Tetragonal Ni2ZnSn6 from first principles

The starting structure is that of LiPd2Sn6 (P4/mbm), with Pd replaced by Ni, and Li replaced by Zn.

VASP relaxed the atoms and the lattice in PBE, with PBE PAW potentials (Ni_pv, Zn, Sn_d), a 520 eV cutoff, Gaussian smearing of 0.1 eV and 4×4×3 k-points along the computed cell's own vectors. The spins are collinear and spin–orbit coupling is left out, so no moment has an orbital part. An atom's moment is the part within a sphere round it, so the atoms' moments needn't add up to the cell's.

Computing times, on virtual CPUs of a shared Intel Xeon server
Method | k-points | Work | Runs | Total CPU time
PBE (VASP) | 4×4×3 | 1 cell of 18 atoms, relaxed | 5 | 2.7 h
A total includes any relaxation, mostly from another method's geometry, and further runs for band edges, spin states, other properties or references, whose cells and meshes can differ.

The PBE formation energy is against the pure elements, each relaxed by the same method, and has no fitted corrections. In a test on known compounds, such values lay typically 0.05 eV per atom from measured enthalpies, and over 0.18 in one case of ten. It doesn't show whether the crystal is stable against other compounds.

Net spin moment of the 18-atom cell: PBE gives 0.00 μB
Formation energy: PBE gives −0.048 eV/atom
Volume: PBE gives 21.25 Å³ per atom

In PBE the state given has no atom with a moment of 0.1 μB or more, and no gap or one of under 0.1 eV. Its spins started with sizes of 1.5 μB on Ni. The crystal was first relaxed from a start with parallel spins, and two other patterns of signs were then tried at that geometry. Both ended with much the same moments as the first. An order that wasn't tried may lie lower. The relaxation kept the symmetry of the atoms and their starting spins. Any distortions of under 0.02 Å were then averaged out.

The crystal is tetragonal, P4/mbm (No. 127), with a = 6.658 Å, c = 8.629 Å. These and the sites are of the conventional cell, and the computed one has 18 atoms.

Element | Site | Position | Spin moment in PBE (μB)
Ni | 4e | 0, 0, 0.2017 | 0.00
Zn | 2b | 0, 0, 1/2 | 0.00
Sn | 4g | 0.3293, 0.1707, 0 | 0.00
Sn | 8k | 0.1592, 0.3408, 0.3160 | 0.00